Crystal record: Ta3Ir (Pm-3n)

Ta3Ir was derived from Ta3Pt (Pm-3n) by replacing Pt by Ir.

Our DFT code relaxed the cell in r2SCAN, with our DFT code's soft PAW datasets, plane waves to 500 eV, Gaussian smearing of 0.1 eV. A copy was also relaxed with the hybrid HSE06 (our DFT code) and PBEsol (our DFT code).

Computing times, on virtual CPUs of a shared AMD EPYC server
Method | k-points | One run
r2SCAN (our DFT code) | 7×7×7 | 26 s on 1 CPU
PBEsol (our DFT code) | 7×7×7 | 13 s on 1 CPU
r2SCAN-L (VASP) | 7×7×7 | not given
MS2 (VASP) | 7×7×7 | not given
HISS+SOC (our DFT code) | 6×6×6 | 1.7 min on 16 CPUs
HSE06 (our DFT code) | 6×6×6 | 43 s on 4 CPUs
One run is the wall time to compute the 8-atom cell from scratch, at fixed geometry with those k-points, plus any analysis of its bands, orbitals and charges, which differs between methods.

The resistivity is only the part that phonons cause in a perfect, ordered crystal, by the Boltzmann equation with harmonic phonons and no thermal expansion. In tests, half of 74 compounds measured 1.1 to 2 times r2SCAN's value, or 1.2 to 2.1 times PBEsol's, in part from their defects. A quarter measured more, carbides often several times as much, and a few about a third less than was computed. Spin-orbit coupling is left out, and can matter with Ir or Ta: in tests with Ta, W, Re, Ir and Pt, leaving it out put the resistivity 4 to 36% low. HSE06 tends to make a metal's bands too wide and its moments too large, so a GGA is often nearer to measurement.

The crystal is cubic, Pm-3n (No. 223), with a = 5.140 Å. Its sites are Ta 6c (0, 1/2, 1/4); Ir 2a (0, 0, 0).

Property | Method and value
Formation energy (eV/atom) | r2SCAN gives −0.536, HSE06 gives −0.610, PBEsol gives −0.476
Volume per atom (Å³) | r2SCAN gives 16.98, HSE06 gives 16.91, PBEsol gives 16.72
Resistivity from phonons at 300 K (mean over directions), in μΩ cm | r2SCAN gives 17.4, PBEsol gives 21.4
Bulk modulus (GPa) | HSE06 gives 265, PBEsol gives 262

It has no band gap in r2SCAN, and the states at the Fermi level are mainly Ta d. It has none in HISS+SOC or HSE06 either.

At 0 K, r2SCAN finds no imaginary vibration in a supercell of 64 atoms.